Monoclinic Fe2Pt3Ni7 from first principles

The starting structure is that of PtNi3 (Pm-3m), with 2/9 of the Ni replaced by Fe in one ordered arrangement.

Structure relaxed by r2SCAN in our DFT code. Relaxed separately: the hybrid HSE06 (our DFT code) and PBEsol (our DFT code).

Computing times, on virtual CPUs of a shared AMD EPYC server
Method | k-points | One run
r2SCAN (our DFT code) | 7×7×5 | 3.1 min on 2 CPUs
PBEsol (our DFT code) | 7×7×5 | 81 s on 2 CPUs
r2SCAN+rVV10 (our DFT code) | 7×7×5 | 98 s on 2 CPUs
HSE06 (our DFT code) | 7×7×5 | 2.8 min on 16 CPUs
PBEsol+DMFT (w2dynamics) | 8×8×6 | not given
One run is the wall time to compute the 12-atom cell from scratch, at fixed geometry with those k-points, plus any analysis of its bands, orbitals and charges, which differs between methods. DMFT's k-points and times are for primitive cells, which can have fewer atoms, and one run covers its bands and all the iterations of its loop.

r2SCAN tends to overstate a metal's moments. HSE06 tends to make a metal's bands too wide and its moments too large, so a GGA is often nearer to measurement. Bulk Fe2Pt3Ni7 was computed with parallel spins. At its relaxed geometry under PBEsol, the lower of two antiparallel starts ends about 30 meV per magnetic atom higher, and no other order was tried.

data_Fe2Pt3Ni7
_symmetry_space_group_name_H-M 'C2/m'
_symmetry_Int_Tables_number 12
_cell_length_a 8.939
_cell_length_b 5.156
_cell_length_c 6.316
_cell_angle_alpha 90
_cell_angle_beta 90.15
_cell_angle_gamma 90
loop_
_atom_site_label
_atom_site_fract_x
_atom_site_fract_y
_atom_site_fract_z
Fe1 0.1665 0 0.3372
Ni1 0 0.5 0
Ni2 0.0832 0.2496 0.6669
Ni3 0.25 0.25 0
Pt1 0 0 0
Pt2 0.6663 0 0.3332

Method | Formation energy (eV/atom) | Spin moment per atom (μB) | Volume per atom (Å³) | Bulk modulus (GPa)
r2SCAN | −0.187 | 1.10 | 12.13 | 218
HSE06 | −0.382 | 1.22 | 12.57 | n/a
PBEsol | −0.123 | 0.95 | 11.84 | 235

It has no band gap in r2SCAN, and the states at the Fermi level are mainly Ni d. It has none in HSE06 either. Local-orbital PBEsol in the program CP2K has no result, as it didn't converge within the allowed steps. Dynamical mean-field theory (PBEsol+DMFT in w2dynamics; U = 6.6 eV and J = 0.82 eV on Fe d; U = 8.5 eV and J = 0.93 eV on Ni d) describes the paramagnet at 600 K. Such results depend on U and J. The paramagnet is a bad metal, in which d electrons of Fe scatter too strongly to form quasiparticles, so it has no mass enhancement. It has unscreened d moments of up to 2.7 μB.

At 0 K, PBEsol finds no imaginary vibration at the zone centre.